Relaxed structures from a DFT study of interstitial Ag in Y2O3 (Ia-3)

They can include metastable forms and reference structures, such as a clean host or a free molecule. Learned potentials proposed many of the starting structures, and made any amorphous part.

A periodic cell (AgO48Y32, charge +1), relaxed in r2SCAN:
81
Lattice="0 0 -10.6087 0 10.6087 0 10.6087 0 0" pbc="T T T"
Y 5.314 10.599 -10.6
O 3.817 1.372 -9.572
O 6.778 3.899 -9.589
O 1.524 6.683 -9.568
O 9.126 9.248 -9.579
O 9.566 1.524 -9.229
O 1.047 3.809 -9.229
O 6.335 6.783 -9.244
O 4.253 9.11 -9.223
O 6.69 1.051 -9.111
O 3.929 4.264 -9.119
O 9.247 6.337 -9.127
O 1.404 9.59 -9.136
Y 5.28 2.639 -8.311
Y 0.137 7.973 -8.325
Y 2.993 0.022 -7.956
Y 7.586 5.166 -7.972
Y 2.312 5.281 -7.956
Y 8.323 0.131 -7.94
Ag 7.962 7.949 -7.95
Y 0.023 2.662 -7.601
Y 5.17 7.939 -7.589
O 1.374 1.037 -6.793
O 9.222 4.251 -6.802
O 3.901 6.322 -6.776
O 6.664 9.575 -6.787
O 4.256 1.493 -6.683
O 6.344 3.778 -6.683
O 1.051 6.8 -6.69
O 9.577 9.126 -6.665
O 9.133 1.402 -6.324
O 1.487 3.93 -6.341
O 6.785 6.664 -6.331
O 3.78 9.228 -6.344
Y 0.009 0.006 -5.287
Y 5.284 0.009 -5.296
Y 2.65 2.308 -5.303
Y 7.957 2.993 -5.28
Y 5.296 5.286 -5.293
Y 10.597 5.312 -5.313
Y 2.64 7.601 -5.281
Y 7.94 8.322 -5.166
O 6.791 1.374 -4.266
O 3.807 3.92 -4.256
O 9.111 6.688 -4.251
O 1.492 9.229 -4.257
O 1.047 1.495 -3.921
O 9.573 3.814 -3.931
O 4.265 6.793 -3.929
O 6.323 9.135 -3.901
O 3.92 1.046 -3.807
O 6.682 4.255 -3.81
O 1.373 6.339 -3.818
O 9.229 9.568 -3.779
Y 5.303 2.65 -2.995
Y 0.022 7.955 -2.992
Y 2.309 0 -2.65
Y 2.996 5.303 -2.653
Y 8.311 5.278 -2.663
Y 7.601 0.023 -2.639
Y 0 2.653 -2.308
Y 5.282 7.955 -2.311
O 9.23 1.047 -1.494
O 1.383 4.257 -1.497
O 6.684 6.344 -1.524
O 3.931 9.572 -1.486
O 6.339 1.487 -1.374
O 4.256 3.807 -1.383
O 9.588 6.777 -1.402
O 1.039 9.119 -1.374
O 6.8 9.222 -1.052
O 1.496 1.383 -1.047
O 9.121 3.929 -1.037
O 3.812 6.683 -1.046
Y 7.973 7.589 -0.133
Y 0.007 0.017 -0.01
Y 7.955 2.31 -0.024
Y 2.654 2.995 -0.001
Y 0.019 5.294 -0.008
Y 5.295 5.296 -0.017
Y 2.664 8.31 -0.023

A periodic cell (AgO48Y32, charge +3, atomic moments summing to 1.8 μB), relaxed in r2SCAN:
81
Lattice="0 0 -10.6087 0 10.6087 0 10.6087 0 0" pbc="T T T"
O 3.808 1.384 -9.574
O 6.769 3.916 -9.604
O 1.514 6.681 -9.558
O 9.033 9.219 -9.449
O 9.558 1.512 -9.229
O 1.049 3.809 -9.228
O 6.462 6.881 -9.216
O 4.232 9.105 -9.244
O 6.668 1.068 -9.106
O 3.932 4.285 -9.13
O 1.384 9.605 -9.143
O 9.219 6.464 -9.032
Y 5.262 2.649 -8.311
Y 0.212 7.974 -8.29
Y 2.991 0.033 -7.966
Y 7.623 5.093 -7.977
Ag 7.956 7.955 -7.956
Y 8.289 0.209 -7.935
Y 2.312 5.269 -7.945
Y 0.042 2.653 -7.601
Y 5.091 7.936 -7.622
O 6.694 9.446 -6.88
O 1.372 1.017 -6.782
O 9.244 4.234 -6.805
O 3.919 6.305 -6.768
O 4.255 1.493 -6.684
O 6.354 3.79 -6.683
O 1.072 6.806 -6.667
O 9.45 9.029 -6.695
O 6.879 6.692 -6.462
O 3.79 9.23 -6.354
O 9.143 1.386 -6.308
O 1.495 3.918 -6.338
Y 0.019 0.015 -5.262
Y 5.261 0.02 -5.286
Y 2.646 2.302 -5.298
Y 7.965 2.991 -5.27
Y 0.009 5.295 -5.294
Y 5.288 5.26 -5.281
Y 2.654 7.6 -5.261
Y 7.937 8.288 -5.096
O 6.781 1.372 -4.286
O 3.825 3.924 -4.274
O 1.49 9.224 -4.257
O 9.107 6.668 -4.233
O 1.027 1.476 -3.925
O 9.574 3.807 -3.919
O 4.288 6.781 -3.93
O 6.31 9.142 -3.92
O 3.925 1.028 -3.825
O 6.686 4.256 -3.809
O 1.386 6.338 -3.808
O 9.229 9.556 -3.79
Y 5.3 2.649 -3.001
Y 0.032 7.944 -2.989
Y 7.6 0.04 -2.651
Y 3.003 5.3 -2.654
Y 8.313 5.262 -2.652
Y 2.301 0.002 -2.649
Y 0.004 2.653 -2.303
Y 5.271 7.967 -2.314
O 9.226 1.046 -1.494
O 1.379 4.274 -1.479
O 6.683 6.355 -1.513
O 3.918 9.572 -1.495
O 6.338 1.495 -1.385
O 4.277 3.826 -1.378
O 9.602 6.769 -1.383
O 1.016 9.13 -1.373
O 6.805 9.243 -1.07
O 1.478 1.378 -1.029
O 9.131 3.93 -1.017
O 3.813 6.687 -1.046
Y 7.975 7.623 -0.207
Y 0.016 0.042 -0.022
Y 5.295 0.007 -0.009
Y 7.947 2.311 -0.033
Y 2.658 3 -0.006
Y 0.042 5.282 -0.017
Y 5.284 5.287 -0.042
Y 2.65 8.311 -0.042

A periodic cell (AgO48Y32, charge -1), relaxed in r2SCAN:
81
Lattice="0 0 -10.6087 0 10.6087 0 10.6087 0 0" pbc="T T T"
Y 5.345 10.566 -10.567
O 9.28 9.206 -9.81
O 3.826 1.349 -9.561
O 6.784 3.869 -9.582
O 1.515 6.677 -9.591
O 1.057 3.797 -9.251
O 9.207 6.095 -9.277
O 9.591 1.511 -9.233
O 6.099 6.632 -9.206
O 4.268 9.118 -9.195
O 6.717 1.035 -9.117
O 3.916 4.205 -9.112
O 1.433 9.582 -9.129
Y 0.068 7.973 -8.351
Y 5.302 2.615 -8.299
Y 7.56 5.233 -7.973
Y 2.308 5.293 -7.979
Ag 7.965 7.944 -7.952
Y 2.997 0.01 -7.933
Y 8.353 0.059 -7.943
Y 0 2.686 -7.612
Y 5.244 7.943 -7.56
O 1.388 1.097 -6.801
O 9.194 4.264 -6.794
O 3.873 6.331 -6.785
O 4.246 1.505 -6.661
O 6.32 3.788 -6.677
O 1.038 6.793 -6.717
O 9.818 9.283 -6.71
O 6.704 9.809 -6.632
O 1.477 3.954 -6.351
O 9.126 1.43 -6.331
O 3.791 9.234 -6.321
O 6.63 6.709 -6.094
Y 0.016 0.057 -5.282
Y 2.647 2.337 -5.299
Y 7.932 2.995 -5.293
Y 5.246 5.281 -5.287
Y 10.566 5.345 -5.346
Y 2.617 7.613 -5.303
Y 5.282 0.018 -5.247
Y 7.938 8.352 -5.238
O 9.117 6.717 -4.266
O 6.8 1.387 -4.206
O 3.774 3.918 -4.22
O 1.505 9.25 -4.247
O 9.561 3.825 -3.954
O 1.083 1.528 -3.918
O 4.206 6.801 -3.915
O 6.33 9.129 -3.871
O 3.917 1.083 -3.774
O 6.661 4.246 -3.798
O 1.349 6.351 -3.827
O 9.234 9.592 -3.791
Y 5.298 2.648 -2.966
Y 0.009 7.979 -2.997
Y 2.965 5.299 -2.655
Y 8.299 5.302 -2.687
Y 2.337 0.004 -2.649
Y 7.612 0.001 -2.616
Y 0.004 2.655 -2.337
Y 5.293 7.932 -2.307
O 9.252 1.056 -1.505
O 1.385 4.22 -1.529
O 6.678 6.32 -1.512
O 3.954 9.56 -1.478
O 4.22 3.775 -1.385
O 9.58 6.785 -1.43
O 1.097 9.111 -1.387
O 6.351 1.477 -1.35
O 1.529 1.384 -1.084
O 9.111 3.915 -1.097
O 3.799 6.661 -1.057
O 6.796 9.194 -1.036
Y 0.021 5.285 -0.056
Y 7.97 7.561 -0.064
Y 0.057 0.021 -0.017
Y 7.98 2.304 -0.01
Y 2.655 2.966 -0.004
Y 5.286 5.247 -0.021
Y 2.687 8.299 -0.001

A periodic cell (AgO48Y32, charge -3), relaxed in r2SCAN:
81
Lattice="0 0 -10.6087 0 10.6087 0 10.6087 0 0" pbc="T T T"
Y 2.668 8.299 -10.607
Y 5.438 10.473 -10.472
O 9.385 9.131 -9.892
O 3.846 1.333 -9.55
O 6.778 3.867 -9.607
O 1.507 6.66 -9.596
O 9.122 6.013 -9.39
O 9.592 1.5 -9.253
O 1.057 3.775 -9.261
O 4.19 9.094 -9.186
O 6.728 1.114 -9.095
O 3.896 4.183 -9.117
O 6.01 6.518 -9.12
O 1.438 9.609 -9.14
Y 5.306 2.633 -8.301
Y 0.04 7.941 -8.312
Y 8.309 0.009 -7.983
Y 2.319 5.29 -7.976
Y 2.989 0.011 -7.933
Y 7.599 5.263 -7.942
Ag 7.988 7.922 -7.921
Y 10.603 2.664 -7.615
Y 5.291 7.981 -7.605
O 1.408 1.118 -6.796
O 9.181 4.178 -6.82
O 3.874 6.306 -6.777
O 9.909 9.395 -6.8
O 4.247 1.528 -6.653
O 6.317 3.797 -6.661
O 1.123 6.82 -6.73
O 6.784 9.886 -6.525
O 1.452 3.97 -6.364
O 9.129 1.428 -6.31
O 3.802 9.251 -6.319
O 6.52 6.792 -6.007
Y 10.462 5.45 -5.451
Y 0.014 0.068 -5.289
Y 2.639 2.361 -5.305
Y 7.936 2.985 -5.29
Y 5.235 5.286 -5.286
Y 2.64 7.614 -5.307
Y 7.967 8.31 -5.26
Y 5.286 0.018 -5.238
O 6.794 1.405 -4.188
O 3.765 3.918 -4.206
O 9.091 6.729 -4.177
O 1.523 9.26 -4.25
O 9.549 3.852 -3.971
O 1.094 1.538 -3.922
O 1.332 6.358 -3.851
O 4.188 6.794 -3.895
O 6.301 9.137 -3.865
O 3.917 1.098 -3.767
O 6.652 4.247 -3.776
O 9.251 9.594 -3.799
Y 0.014 7.976 -2.986
Y 5.304 2.642 -2.945
Y 2.944 5.304 -2.663
Y 8.296 5.307 -2.661
Y 2.358 0 -2.644
Y 7.614 10.607 -2.636
Y 10.606 2.664 -2.363
Y 5.289 7.934 -2.313
O 9.259 1.057 -1.527
O 1.384 4.206 -1.539
O 6.662 6.321 -1.497
O 3.97 9.555 -1.456
O 4.206 3.765 -1.386
O 9.606 6.781 -1.428
O 1.117 9.117 -1.407
O 6.361 1.455 -1.335
O 1.536 1.386 -1.101
O 9.118 3.896 -1.115
O 3.779 6.652 -1.055
O 6.818 9.186 -1.115
Y 0.016 5.287 -0.067
Y 0.068 0.018 -0.02
Y 7.977 2.314 -0.013
Y 2.662 2.944 -0.001
Y 5.287 5.233 -0.019
Y 7.931 7.609 -0.012

A periodic cell (AgO48Y32, charge -2, atomic moments summing to 0.6 μB), relaxed in r2SCAN:
81
Lattice="0 0 -10.6087 0 10.6087 0 10.6087 0 0" pbc="T T T"
Y 2.674 8.298 -10.606
Y 5.389 10.521 -10.522
O 9.327 9.174 -9.844
O 3.837 1.343 -9.553
O 6.784 3.871 -9.594
O 1.513 6.666 -9.592
O 1.058 3.786 -9.256
O 9.172 6.066 -9.33
O 9.592 1.511 -9.245
O 6.064 6.581 -9.17
O 4.223 9.108 -9.191
O 6.722 1.08 -9.109
O 3.91 4.196 -9.117
O 1.431 9.593 -9.13
Y 5.307 2.627 -8.299
Y 0.05 7.952 -8.333
Y 8.334 0.042 -7.963
Y 2.316 5.29 -7.978
Y 7.578 5.252 -7.952
Y 2.988 0.013 -7.934
Ag 7.965 7.946 -7.947
Y 10.605 2.674 -7.613
Y 5.261 7.962 -7.58
O 1.394 1.106 -6.795
O 9.19 4.22 -6.804
O 3.874 6.319 -6.784
O 4.245 1.517 -6.655
O 6.32 3.791 -6.667
O 1.082 6.804 -6.722
O 9.852 9.332 -6.744
O 6.738 9.842 -6.584
O 1.466 3.96 -6.359
O 9.127 1.429 -6.32
O 3.792 9.246 -6.32
O 6.583 6.74 -6.062
Y 10.521 5.391 -5.392
Y 0.012 0.061 -5.284
Y 2.642 2.348 -5.3
Y 7.934 2.987 -5.29
Y 5.242 5.283 -5.291
Y 2.63 7.613 -5.307
Y 7.959 8.332 -5.253
Y 5.284 0.013 -5.243
O 6.794 1.393 -4.198
O 3.77 3.917 -4.213
O 9.107 6.721 -4.221
O 1.516 9.256 -4.245
O 9.554 3.836 -3.96
O 1.089 1.532 -3.918
O 4.198 6.794 -3.909
O 6.317 9.129 -3.872
O 3.917 1.09 -3.771
O 6.656 4.244 -3.786
O 1.343 6.357 -3.837
O 9.245 9.593 -3.792
Y 5.299 2.643 -2.955
Y 0.013 7.978 -2.989
Y 2.954 5.299 -2.66
Y 8.299 5.306 -2.674
Y 2.348 0.003 -2.644
Y 7.613 10.605 -2.628
Y 0.004 2.66 -2.349
Y 5.29 7.933 -2.314
O 9.256 1.058 -1.517
O 1.386 4.213 -1.532
O 6.667 6.319 -1.51
O 3.959 9.554 -1.467
O 4.213 3.771 -1.386
O 9.594 6.784 -1.43
O 1.105 9.117 -1.394
O 6.358 1.467 -1.344
O 1.533 1.385 -1.091
O 9.117 3.909 -1.106
O 3.788 6.655 -1.058
O 6.804 9.19 -1.081
Y 0.019 5.29 -0.061
Y 0.061 0.02 -0.013
Y 7.979 2.313 -0.013
Y 2.66 2.954 -0.003
Y 5.291 5.241 -0.02
Y 7.951 7.58 -0.044

A periodic cell (AgO48Y32, atomic moments summing to 0.8 μB), relaxed in r2SCAN:
81
Lattice="0 0 -10.6087 0 10.6087 0 10.6087 0 0" pbc="T T T"
Y 5.329 10.583 -10.583
O 9.198 9.244 -9.677
O 3.821 1.361 -9.566
O 6.782 3.887 -9.581
O 1.522 6.678 -9.579
O 9.579 1.52 -9.233
O 1.055 3.803 -9.242
O 9.245 6.234 -9.201
O 6.236 6.711 -9.244
O 4.254 9.114 -9.21
O 6.702 1.048 -9.115
O 3.925 4.236 -9.117
O 1.415 9.58 -9.13
Y 5.291 2.627 -8.303
Y 0.1 7.962 -8.334
Y 8.334 0.097 -7.95
Y 7.578 5.202 -7.962
Y 2.312 5.286 -7.967
Ag 7.962 7.95 -7.95
Y 2.992 0.017 -7.945
Y 0.012 2.674 -7.609
Y 5.207 7.95 -7.578
O 1.379 1.066 -6.795
O 9.21 4.253 -6.798
O 3.889 6.331 -6.783
O 4.248 1.499 -6.67
O 6.333 3.782 -6.679
O 1.05 6.797 -6.702
O 9.678 9.202 -6.668
O 6.667 9.676 -6.713
O 9.129 1.414 -6.331
O 1.482 3.942 -6.346
O 3.783 9.233 -6.334
O 6.712 6.667 -6.233
Y 0.012 0.03 -5.285
Y 5.286 0.012 -5.273
Y 2.647 2.324 -5.298
Y 7.945 2.991 -5.287
Y 5.272 5.285 -5.291
Y 10.583 5.329 -5.329
Y 2.629 7.609 -5.291
Y 7.95 8.333 -5.203
O 9.114 6.702 -4.254
O 6.795 1.379 -4.237
O 3.793 3.919 -4.239
O 1.499 9.241 -4.248
O 1.063 1.509 -3.919
O 9.565 3.82 -3.942
O 4.236 6.794 -3.924
O 6.331 9.129 -3.889
O 3.919 1.063 -3.793
O 6.67 4.248 -3.804
O 1.361 6.347 -3.821
O 9.233 9.579 -3.783
Y 5.297 2.647 -2.979
Y 0.016 7.967 -2.992
Y 2.978 5.297 -2.656
Y 8.303 5.291 -2.675
Y 2.324 0.005 -2.648
Y 7.609 0.011 -2.628
Y 0.006 2.655 -2.324
Y 5.287 7.944 -2.311
O 9.242 1.054 -1.499
O 1.385 4.239 -1.51
O 6.679 6.332 -1.52
O 3.942 9.565 -1.483
O 6.347 1.482 -1.362
O 4.24 3.794 -1.384
O 9.581 6.782 -1.414
O 1.067 9.116 -1.379
O 1.51 1.383 -1.064
O 9.117 3.923 -1.067
O 3.804 6.67 -1.055
O 6.798 9.209 -1.049
Y 7.963 7.578 -0.098
Y 0.03 0.017 -0.012
Y 7.968 2.31 -0.017
Y 2.655 2.978 -0.005
Y 0.018 5.29 -0.031
Y 5.291 5.273 -0.017
Y 2.675 8.303 -0.013

A periodic cell (AgO48Y32, charge +2, atomic moments summing to 0.9 μB), relaxed in r2SCAN:
81
Lattice="0 0 -10.6087 0 10.6087 0 10.6087 0 0" pbc="T T T"
Y 2.646 2.993 -10.607
Y 5.305 10.605 -10.606
O 3.811 1.375 -9.574
O 6.761 3.888 -9.605
O 1.503 6.689 -9.549
O 9.042 9.213 -9.462
O 6.319 6.766 -9.285
O 9.57 1.509 -9.228
O 1.038 3.822 -9.227
O 4.228 9.111 -9.243
O 6.683 1.054 -9.101
O 3.918 4.26 -9.13
O 1.383 9.597 -9.137
O 9.198 6.447 -9.039
Y 5.269 2.636 -8.313
Y 0.168 7.995 -8.259
Y 2.99 0.025 -7.962
Y 7.588 5.128 -7.991
Ag 7.955 7.956 -7.957
Y 8.325 0.174 -7.92
Y 2.313 5.278 -7.95
Y 5.135 7.917 -7.653
Y 0.035 2.666 -7.598
O 6.715 9.464 -6.872
O 1.386 1.042 -6.782
O 9.229 4.248 -6.811
O 3.92 6.314 -6.775
O 4.265 1.48 -6.685
O 6.342 3.793 -6.684
O 1.075 6.799 -6.668
O 9.594 9.145 -6.627
O 6.871 6.697 -6.451
O 3.8 9.222 -6.363
O 9.151 1.413 -6.307
O 1.492 3.928 -6.338
Y 0.028 0.02 -5.266
Y 5.281 0.003 -5.299
Y 2.657 2.309 -5.305
Y 7.963 2.998 -5.281
Y 5.296 5.278 -5.287
Y 10.608 5.306 -5.306
Y 2.65 7.608 -5.271
Y 7.999 8.32 -5.143
O 6.792 1.367 -4.284
O 3.836 3.927 -4.281
O 9.115 6.68 -4.235
O 1.509 9.232 -4.235
O 1.067 1.508 -3.906
O 9.57 3.815 -3.922
O 4.272 6.783 -3.937
O 6.34 9.13 -3.929
O 3.941 1.024 -3.832
O 6.685 4.253 -3.814
O 1.377 6.341 -3.811
O 9.246 9.567 -3.759
Y 5.305 2.644 -2.999
Y 0.031 7.95 -2.975
Y 2.989 5.294 -2.66
Y 8.308 5.274 -2.658
Y 2.314 0.008 -2.643
Y 7.604 0.027 -2.646
Y 10.607 2.658 -2.303
Y 5.272 7.961 -2.329
O 9.227 1.048 -1.489
O 1.363 4.278 -1.471
O 6.666 6.344 -1.544
O 3.926 9.57 -1.492
O 6.343 1.487 -1.38
O 4.235 3.794 -1.397
O 9.573 6.78 -1.374
O 1.03 9.128 -1.366
O 3.795 6.678 -1.068
O 6.797 9.23 -1.068
O 1.468 1.374 -1.022
O 9.12 3.935 -1.019
Y 7.914 7.59 -0.161
Y 0.007 0.023 -0.016
Y 7.95 2.304 -0.022
Y 0.023 5.299 -0.004
Y 5.276 5.282 -0.037
Y 2.653 8.302 -0.033

A periodic cell (AgO48Y32, atomic moments summing to 0.8 μB), relaxed in r2SCAN:
81
Lattice="0 0 -10.6087 0 10.6087 0 10.6087 0 0" pbc="T T T"
Y 5.234 5.382 -10.545
O 1.336 6.71 -9.719
O 3.817 1.429 -9.584
O 6.771 3.965 -9.568
O 9.098 9.249 -9.576
O 9.554 1.515 -9.234
O 1.015 3.785 -9.232
O 6.38 6.83 -9.201
O 4.402 9.28 -9.223
O 1.376 9.63 -9.155
O 6.691 1.078 -9.119
O 3.893 4.236 -9.097
O 9.191 6.343 -9.122
Y 5.316 2.678 -8.302
Y 10.543 7.954 -8.342
Ag 2.886 7.735 -8.199
Y 8.304 0.028 -7.966
Y 3.035 0.077 -7.975
Y 2.266 5.165 -7.937
Y 7.612 5.299 -7.947
Y 10.587 2.635 -7.596
Y 5.453 7.985 -7.569
O 1.391 1.048 -6.801
O 9.228 4.26 -6.797
O 6.725 9.615 -6.769
O 4.267 1.522 -6.681
O 6.357 3.813 -6.666
O 0.989 6.772 -6.686
O 9.572 9.13 -6.697
O 3.914 6.209 -6.643
O 9.117 1.381 -6.342
O 1.459 3.896 -6.31
O 6.836 6.695 -6.32
O 3.85 9.243 -6.295
Y 5.312 0.025 -5.289
Y 2.66 2.318 -5.29
Y 7.956 3 -5.293
Y 5.328 5.303 -5.258
Y 10.588 5.307 -5.293
Y 7.987 8.331 -5.285
Y 0.015 10.607 -5.322
Y 2.668 7.588 -5.243
O 6.797 1.396 -4.253
O 9.109 6.695 -4.253
O 1.492 9.231 -4.272
O 3.81 3.93 -4.237
O 1.034 1.505 -3.939
O 9.553 3.823 -3.923
O 4.275 6.806 -3.892
O 6.361 9.131 -3.928
O 3.927 1.067 -3.806
O 6.693 4.251 -3.781
O 1.373 6.353 -3.798
O 9.241 9.586 -3.815
Y 5.305 2.677 -2.978
Y 10.593 7.964 -3.001
Y 2.289 0.036 -2.687
Y 7.621 0.027 -2.657
Y 2.994 5.306 -2.641
Y 8.28 5.317 -2.641
Y 10.593 2.664 -2.32
Y 5.321 7.978 -2.312
O 9.222 1.068 -1.495
O 1.359 4.263 -1.507
O 6.656 6.359 -1.469
O 3.924 9.605 -1.536
O 6.368 1.537 -1.389
O 4.259 3.849 -1.356
O 9.54 6.812 -1.389
O 1.005 9.165 -1.423
O 1.489 1.392 -1.06
O 9.084 3.929 -1.067
O 3.791 6.728 -1.082
O 6.805 9.261 -1.057
Y 2.631 8.355 -0.156
Y 10.595 0.033 -0.011
Y 5.318 0.058 -0.026
Y 7.942 2.343 -0.002
Y 2.64 3.009 -0.02
Y 10.563 5.294 -0.015
Y 7.941 7.627 -0.014

A periodic cell (AgO48Y32, charge -1), relaxed in r2SCAN:
81
Lattice="0 0 -10.6087 0 10.6087 0 10.6087 0 0" pbc="T T T"
Y 5.282 0.023 -10.564
Y 5.274 5.249 -10.583
Y 2.599 8.324 -10.56
O 6.749 3.853 -9.606
O 1.462 6.667 -9.587
O 9.111 9.212 -9.587
O 3.776 1.371 -9.542
O 9.556 1.498 -9.272
O 1.022 3.823 -9.269
O 6.311 6.752 -9.265
O 9.241 6.325 -9.163
O 4.268 9.097 -9.19
O 6.674 1.033 -9.095
O 3.895 4.219 -9.093
O 1.373 9.587 -9.137
Y 0.031 7.943 -8.379
Y 5.283 2.629 -8.299
Y 7.671 5.197 -8.059
Y 8.322 0.015 -7.978
Y 2.31 5.314 -7.984
Y 2.993 10.588 -7.932
Y 0.021 2.636 -7.658
Y 5.366 7.93 -7.608
O 1.389 1.049 -6.798
O 9.283 4.228 -6.831
O 3.958 6.338 -6.782
O 9.778 9.247 -6.824
O 4.244 1.498 -6.685
O 6.38 3.764 -6.713
O 1.031 6.786 -6.705
O 6.781 9.515 -6.743
O 6.995 6.631 -6.624
O 9.133 1.387 -6.383
O 1.548 3.904 -6.42
O 3.83 9.218 -6.35
Y 8.354 8.075 -5.637
Y 5.31 0.018 -5.301
Y 10.607 0.046 -5.296
Y 2.655 2.312 -5.31
Y 7.98 2.972 -5.316
Y 0.097 5.211 -5.3
Y 5.326 5.198 -5.346
Y 2.648 7.617 -5.293
O 9.321 6.626 -4.376
O 6.84 1.361 -4.294
O 3.805 3.945 -4.271
Ag 6.199 7.552 -4.311
O 1.485 9.247 -4.265
O 1.019 1.525 -3.929
O 9.547 3.812 -3.944
O 9.171 9.508 -3.932
O 3.856 1.13 -3.826
O 6.668 4.147 -3.834
O 1.379 6.316 -3.804
O 4.073 6.841 -3.796
O 5.659 9.611 -3.463
Y 5.295 2.613 -2.992
Y 0.002 7.947 -3.028
Y 8.17 5.436 -2.791
Y 2.314 0.013 -2.655
Y 7.526 10.521 -2.692
Y 2.984 5.291 -2.638
Y 10.543 2.656 -2.32
Y 5.168 7.99 -2
O 9.191 1.005 -1.536
O 1.343 4.233 -1.515
O 6.327 1.462 -1.381
O 4.228 3.764 -1.377
O 6.641 6.275 -1.376
O 9.524 6.804 -1.44
O 1.003 9.104 -1.39
O 3.796 9.637 -1.317
O 1.452 1.374 -1.055
O 9.06 3.933 -1.073
O 3.72 6.637 -0.926
O 6.76 9.209 -0.922
Y 7.935 2.289 -0.056
Y 10.574 5.29 -0.076
Y 2.617 2.973 -0.01
Y 7.934 7.569 0.001
Y 10.571 10.597 -0.046

A periodic cell (AgO48Y32, charge -1), relaxed in r2SCAN:
81
Lattice="0 0 -10.6087 0 10.6087 0 10.6087 0 0" pbc="T T T"
Y 0.005 5.386 -10.603
Y 5.308 5.353 -10.593
Y 7.968 7.631 -10.569
O 3.955 1.519 -9.778
O 6.82 3.974 -9.577
O 9.124 9.253 -9.565
O 1.513 6.745 -9.549
O 9.546 1.542 -9.302
O 1.034 3.882 -9.265
O 1.33 9.655 -9.288
O 6.328 6.844 -9.211
O 4.217 9.233 -9.179
O 6.713 1.084 -9.15
O 3.923 4.29 -9.128
O 9.259 6.394 -9.075
Y 2.774 0.328 -8.342
Y 5.335 2.68 -8.341
Y 0.117 8.068 -8.213
Y 8.304 0.027 -7.998
Y 2.285 5.314 -7.954
Y 7.609 5.368 -7.954
Y 10.512 2.783 -7.702
Y 5.249 8.002 -7.539
O 1.337 1.369 -7.056
O 6.703 9.611 -6.858
O 4.252 1.468 -6.785
O 9.172 4.325 -6.762
O 3.925 6.239 -6.789
O 6.36 3.804 -6.693
O 0.999 6.716 -6.659
O 9.508 9.154 -6.686
O 9.092 1.423 -6.4
O 1.47 3.987 -6.326
O 6.797 6.692 -6.344
Ag 2.405 9.745 -6.059
O 4.39 8.727 -5.64
Y 10.543 0.056 -5.358
Y 2.648 2.315 -5.393
Y 5.357 0.004 -5.326
Y 7.955 3.007 -5.302
Y 5.343 5.271 -5.301
Y 10.574 5.294 -5.292
Y 7.951 8.31 -5.311
Y 2.699 7.324 -5.196
O 6.827 1.386 -4.26
O 3.814 3.889 -4.286
O 9.092 6.696 -4.241
O 1.578 9.077 -4.051
O 1.06 1.486 -3.972
O 9.547 3.801 -3.914
O 6.475 9.136 -3.866
O 3.938 1.049 -3.842
O 6.695 4.247 -3.797
O 4.339 6.617 -3.811
O 9.285 9.59 -3.827
O 1.354 6.234 -3.742
Y 5.305 2.634 -3.011
Y 0.008 7.951 -2.99
Y 2.334 -0.001 -2.654
Y 7.644 0.01 -2.667
Y 3.034 5.256 -2.615
Y 8.294 5.322 -2.637
Y 0.022 2.682 -2.327
Y 5.327 7.968 -2.342
O 9.234 1.113 -1.552
O 1.376 4.281 -1.48
O 6.691 6.367 -1.478
O 3.96 9.576 -1.492
O 6.37 1.496 -1.405
O 4.296 3.83 -1.388
O 9.55 6.827 -1.361
O 1.029 9.122 -1.374
O 1.499 1.405 -1.04
O 9.145 3.97 -1.042
O 3.814 6.699 -1.016
O 6.84 9.24 -1.034
Y 10.542 0.005 -0.091
Y 5.365 -0.001 -0.008
Y 7.954 2.359 -0.043
Y 2.655 3.074 -0.038
Y 2.662 8.335 -0.011

A periodic cell (AgO48Y32, charge -2, atomic moments summing to 0.6 μB), relaxed in r2SCAN:
81
Lattice="0 0 -10.6087 0 10.6087 0 10.6087 0 0" pbc="T T T"
Y 0.018 5.266 -10.599
Y 5.194 0 -10.55
O 6.801 3.929 -9.566
O 1.532 6.665 -9.582
O 3.755 1.369 -9.533
O 9.102 9.192 -9.449
O 9.535 1.468 -9.324
O 1.089 3.79 -9.263
O 1.345 9.589 -9.3
O 9.264 6.332 -9.153
O 6.347 6.771 -9.24
O 4.223 9.073 -9.209
O 6.649 1.044 -9.105
O 3.941 4.241 -9.146
Y 5.295 2.641 -8.295
Y 0.086 7.984 -8.316
Y 2.326 5.282 -7.98
Y 7.636 5.327 -7.997
Y 2.963 10.492 -7.951
Y 8.287 10.606 -7.991
Y 10.593 2.671 -7.702
Y 5.335 7.935 -7.635
O 1.497 1.229 -6.988
O 9.23 4.255 -6.822
O 3.953 6.317 -6.832
O 6.694 9.558 -6.801
O 4.309 1.443 -6.689
O 6.373 3.787 -6.691
O 1.026 6.698 -6.724
O 9.513 9.027 -6.71
O 9.21 1.354 -6.488
O 1.498 3.949 -6.362
O 6.825 6.687 -6.351
O 3.925 9.194 -6.314
Y 0.367 10.392 -5.824
Y 2.694 2.347 -5.358
Y 2.612 7.614 -5.385
Y 8.012 2.894 -5.317
Y 5.343 5.295 -5.315
Y 10.607 5.313 -5.325
Y 7.945 8.313 -5.335
Y 5.339 10.604 -5.292
O 3.851 3.927 -4.289
O 9.102 6.746 -4.259
O 1.534 9.208 -4.286
O 6.78 1.373 -4.245
O 1.146 1.549 -4.015
O 9.572 3.818 -3.956
O 4.264 6.781 -3.961
O 6.394 9.074 -3.869
O 3.959 1.044 -3.831
O 6.712 4.231 -3.845
O 1.386 6.314 -3.845
Ag 9.715 0.143 -3.595
Y 5.329 2.637 -3.017
Y 10.554 7.977 -2.895
Y 2.315 0.005 -2.71
Y 2.999 5.298 -2.689
Y 8.324 5.277 -2.672
Y 7.424 10.46 -2.384
Y 0.033 2.7 -2.336
Y 5.251 7.914 -2.295
O 9.13 1.228 -1.566
O 9.066 9.125 -1.585
O 1.413 4.246 -1.507
O 6.705 6.329 -1.541
O 1.196 9.058 -1.456
O 3.913 9.588 -1.524
O 4.271 3.794 -1.397
O 9.687 6.571 -1.433
O 6.262 1.466 -1.32
O 1.436 1.35 -1.113
O 3.813 6.651 -1.064
O 9.121 3.919 -1.036
O 6.51 9.128 -0.848
Y 8.091 7.691 -0.16
Y 10.416 10.427 -0.234
Y 7.944 2.328 -0.007
Y 2.65 2.944 -0.03
Y 5.335 5.309 -0.008
Y 2.652 8.294 -0.032
